Crystal record: Zr2S3Se (Pmn21)

The starting structure is a calculated one from the Open Quantum Materials Database.

Method
VASP relaxed the cell in HSE06+D3, with PBE PAW potentials (S, Se, Zr_sv), a 450 eV cutoff, Gaussian smearing of 0.02 eV, 25% exact exchange screened at 0.2 1/Å, Pulay mixing, and energies, forces and stresses corrected to twice the k-points along each axis by r2SCAN's change. A copy was also relaxed with r2SCAN+D3(BJ) (our DFT code).

Computing times, on virtual CPUs of a shared AMD EPYC server
Method | k-points | One run
HSE06+D3 (VASP) | 5×3×2 | not given
r2SCAN+D3(BJ) (our DFT code) | 6×4×2 | 68 s on 1 CPU
r2SCAN (our DFT code) | 6×4×2 | 51 s on 2 CPUs
mBEEF (VASP) | 6×4×2 | not given
HSEsol (our DFT code) | 4×2×1 | 66 s on 1 CPU
One run is the wall time to compute the 12-atom cell from scratch, at fixed geometry with those k-points, plus any analysis of its bands, orbitals and charges, which differs between methods. Semilocal runs correct the energies, forces and stresses of HSE06+D3 (VASP) for a coarse k-mesh, and a single run's time leaves them out.

The formation energy's elemental references include the S8 molecule. HSE06+D3 (VASP): In tests on layered crystals, this functional mostly had a layer's own lattice within 1%, but put the layers 2 to 3% too far apart. The HSE06+D3 k-mesh is coarse, which can put its gap about 0.05 eV off.

Structure
The crystal is orthorhombic (Pmn21). Its primitive cell in fractional coordinates:
a, b, c = 3.689, 6.389, 12.362 Å; α, β, γ = 90°, 90°, 90°
S 0 0.0822 0.614
S 0.5 0.9178 0.114
S 0 0.4153 0.113
S 0.5 0.5847 0.613
S 0 0.7495 0.8835
S 0.5 0.2505 0.3835
Se 0 0.75 0.3683
Se 0.5 0.25 0.8683
Zr 0 0.0815 0
Zr 0.5 0.9185 0.5
Zr 0 0.4144 0.4986
Zr 0.5 0.5856 0.9986

Stability
At 0 K, rVV10 in our DFT code finds no imaginary vibration at the zone centre.

Properties
Property | Method and value
Band gap (eV) | HSE06+D3 gives 1.55, r2SCAN+D3(BJ) gives 1.11
Formation energy (eV/atom) | r2SCAN+D3(BJ) gives −1.800
Volume per atom (Å³) | HSE06+D3 gives 24.28, r2SCAN+D3(BJ) gives 23.80

In HSE06+D3 the gap is indirect; the valence edge is mainly Se p and S p. LDA in the program VASP disagrees on the band gap, giving 0.68 eV. Local-orbital LDA in the program SIESTA disagrees on the band gap, giving 0.69 eV.